Relaxed structures: Ir5Co3

In Ir5Co3, one Co atom in 12 (next to 4 Co and 8 Ir) was replaced by Al, Mn or Rh. All runs used one cell of 32 atoms, in which the atoms and the lattice relaxed.

Ir5Co3 (Cmmm), spin-polarized, relaxed in r2SCAN:
{"group": "Cmmm", "cell": {"a": 7.424, "b": 7.573, "c": 3.744}, "sites": [["Co", "2a", 0, 0, 0], ["Co", "4j", 0, 0.246, 0.5], ["Ir", "2b", 0, 0.5, 0], ["Ir", "4e", 0.25, 0.25, 0], ["Ir", "4h", 0.2451, 0, 0.5]]}

Ir5Co3 (Cmmm), spin-polarized, relaxed in PBEsol:
{"group": "Cmmm", "cell": {"a": 7.295, "b": 7.477, "c": 3.72}, "sites": [["Co", "2a", 0, 0, 0], ["Co", "4j", 0, 0.2528, 0.5], ["Ir", "2b", 0, 0.5, 0], ["Ir", "4e", 0.25, 0.25, 0], ["Ir", "4h", 0.2416, 0, 0.5]]}

Ir5Co3 (Cmmm), spin-polarized, relaxed in r2SCAN+rVV10:
{"group": "Cmmm", "cell": {"a": 7.397, "b": 7.547, "c": 3.734}, "sites": [["Co", "2a", 0, 0, 0], ["Co", "4j", 0, 0.2462, 0.5], ["Ir", "2b", 0, 0.5, 0], ["Ir", "4e", 0.25, 0.25, 0], ["Ir", "4h", 0.2448, 0, 0.5]]}

Al substituting for Co (next to 4 Co and 8 Ir) in Ir5Co3 (Cmmm), 1 in 12, spin-polarized, relaxed in r2SCAN:
{"group": "Fmmm", "cell": {"a": 7.537, "b": 14.809, "c": 15.181}, "sites": [["Al", "4a", 0, 0, 0], ["Co", "4b", 0, 0, 0.5], ["Co", "8c", 0, 0.25, 0.25], ["Co", "16j", 0.25, 0.25, 0.127], ["Co", "16n", 0.2443, 0, 0.3745], ["Ir", "8h", 0, 0.2489, 0], ["Ir", "8i", 0, 0, 0.2505], ["Ir", "16k", 0.25, 0.1279, 0.25], ["Ir", "16m", 0, 0.1253, 0.1254], ["Ir", "16m", 0, 0.1258, 0.3751], ["Ir", "16o", 0.2482, 0.124, 0.5]]}

Al substituting for Co (next to 4 Co and 8 Ir) in Ir5Co3 (Cmmm), 1 in 12, spin-polarized, relaxed in PBEsol:
{"group": "Fmmm", "cell": {"a": 7.462, "b": 14.621, "c": 14.988}, "sites": [["Al", "4a", 0, 0, 0], ["Co", "4b", 0, 0, 0.5], ["Co", "8c", 0, 0.25, 0.25], ["Co", "16j", 0.25, 0.25, 0.1238], ["Co", "16n", 0.2474, 0, 0.372], ["Ir", "8h", 0, 0.2487, 0], ["Ir", "8i", 0, 0, 0.2496], ["Ir", "16k", 0.25, 0.1288, 0.25], ["Ir", "16m", 0, 0.1246, 0.3751], ["Ir", "16m", 0, 0.1262, 0.1259], ["Ir", "16o", 0.2486, 0.1225, 0.5]]}

Al substituting for Co (next to 4 Co and 8 Ir) in Ir5Co3 (Cmmm), 1 in 12, spin-polarized, relaxed in r2SCAN+rVV10:
{"group": "Fmmm", "cell": {"a": 7.512, "b": 14.759, "c": 15.131}, "sites": [["Al", "4a", 0, 0, 0], ["Co", "4b", 0, 0, 0.5], ["Co", "8c", 0, 0.25, 0.25], ["Co", "16j", 0.25, 0.25, 0.1269], ["Co", "16n", 0.2447, 0, 0.3744], ["Ir", "8h", 0, 0.249, 0], ["Ir", "8i", 0, 0, 0.2505], ["Ir", "16k", 0.25, 0.128, 0.25], ["Ir", "16m", 0, 0.1254, 0.1254], ["Ir", "16m", 0, 0.1257, 0.375], ["Ir", "16o", 0.2481, 0.1238, 0.5]]}
